Hexagonal SnSiC2 from first principles

This crystal was modelled from GeSiC2 (Cm; itself made from C by substitution) by replacing Ge by Sn.

rev-vdW-DF2: plane-wave DFT (Quantum ESPRESSO), gave the structure

Computing times, on virtual CPUs of a shared server
Method | k-points | One run
rev-vdW-DF2 (Quantum ESPRESSO) | 13×13×5 | 4.1 min on 2 CPUs
One run is the wall time to compute the 4-atom cell from scratch, at fixed geometry with those k-points, plus any analysis of its bands, orbitals and charges, which differs between methods.

A machine-learned potential finds that this structure, once disturbed, distorts and gains at least 493 meV per atom. The formation energy's elemental references include diamond-cubic C.

{"space_group": "P-6m2 (No. 187)", "abc_angstrom": [3.386, 3.386, 7.136], "angles": [90, 90, 120], "sites": [["C", "1e", 0.6667, 0.3333, 0], ["C", "1d", 0.3333, 0.6667, 0.5], ["Si", "1b", 0, 0, 0.5], ["Sn", "1a", 0, 0, 0]]}

Si has 3 C at 1.95 Å; Sn has 3 C at 1.95 Å.

In rev-vdW-DF2 it is unstable against its elements.

Formation energy (eV/atom): rev-vdW-DF2 gives 1.080
Volume per atom (Å³): rev-vdW-DF2 gives 17.71

It has no band gap in rev-vdW-DF2.